Crystal record: Mn2SbCl (P3m1)

Mn2SbCl was modelled from Mn2AsCl (P3m1; itself made from CdS by substitution) by replacing As by Sb.

The geometry is from PBEsol (GPAW, 550 eV cutoff) under symmetry constraints. Single-point runs followed with r2SCAN+rVV10 (VASP). Values from the machine-learned potential MACE-MPA-0 follow a separate relaxation.

Computing times, on virtual CPUs of a shared server
Method | k-points | One run
PBEsol (GPAW) | 10×10×6 | 86 s on 8 CPUs
r2SCAN+rVV10 (VASP) | 10×10×6 | not given
MACE-MPA-0 | n/a | under 1 s on 1 CPU
One run is the wall time to compute the 4-atom cell from scratch, at fixed geometry with those k-points, plus any analysis of its bands, orbitals and charges, which differs between methods.

The cell's proportions changed by 32% as it relaxed. The density of states is a broadened average over interpolated bands, and can be 20% or more from the value at the Fermi level itself. The formation energy's elemental references include antiferromagnetic fcc Mn. The Fermi velocity is from interpolated bands, which at times puts it 10 to 20% too low. The spins were started parallel, and another order may lie lower. A review of the runs doubts the volume per atom, density of states, mean Fermi velocity, spin moment per atom and formation energy from PBEsol (GPAW) and r2SCAN+rVV10 (VASP), as the cell's symmetry or starting geometry may have kept it from a lower structure.

data_Mn2SbCl
_symmetry_space_group_name_H-M 'P3m1'
_symmetry_Int_Tables_number 156
_cell_length_a 4.591
_cell_length_b 4.591
_cell_length_c 5.533
_cell_angle_alpha 90
_cell_angle_beta 90
_cell_angle_gamma 120
loop_
_atom_site_label
_atom_site_fract_x
_atom_site_fract_y
_atom_site_fract_z
Cl1 0.3333 0.6667 0.9343
Mn1 0.3333 0.6667 0.4754
Mn2 0 0 0.922
Sb1 0 0 0.4223

Property | PBEsol | MACE-MPA-0 | r2SCAN+rVV10
Formation energy (eV/atom) | 0.247 | −0.019 | n/a
Spin moment per atom (μB) | 2.37 | n/a | 2.47
Volume per atom (Å³) | 25.26 | 25.29 | n/a
Density of states at E_F (states/eV per atom) | 0.52 | n/a | 0.26
Mean Fermi velocity (10⁵ m/s) | 2.7 | n/a | 3.0

It has no band gap in PBEsol, and the states at the Fermi level are mainly Mn d.

At 0 K, MACE-MPA-0 finds it unstable against strain. In PBEsol it is unstable against its elements.